Relaxed structures: Ga5PAs2Sb2

In Ga5PAs2Sb2, every Ga atom was replaced by Al or In. Each began in the structure of Ga5PAs2Sb2, and the atoms and the lattice relaxed within its symmetry.

In5PAs2Sb2 (Imm2), relaxed in PBE (VASP):
{"group": "Imm2", "cell": {"a": 4.472, "b": 22.414, "c": 6.289}, "sites": [["As", "4d", 0, 0.0926, 0.2497], ["In", "2a", 0, 0, 0.9754], ["In", "4d", 0, 0.1934, 0.0225], ["In", "4d", 0, 0.4089, 0.9917], ["P", "2b", 0, 0.5, 0.2479], ["Sb", "4d", 0, 0.3037, 0.2495]]}

Al5PAs2Sb2 (Imm2), held on the lattice of Ga5PAs2Sb2, relaxed in PBE (VASP):
{"group": "Imm2", "cell": {"a": 4.168, "b": 20.881, "c": 5.854}, "sites": [["Al", "2a", 0, 0, 0.0258], ["Al", "4d", 0, 0.1924, 0.9749], ["Al", "4d", 0, 0.4104, 0.0098], ["As", "4d", 0, 0.0916, 0.7504], ["P", "2b", 0, 0.5, 0.752], ["Sb", "4d", 0, 0.3044, 0.7511]]}
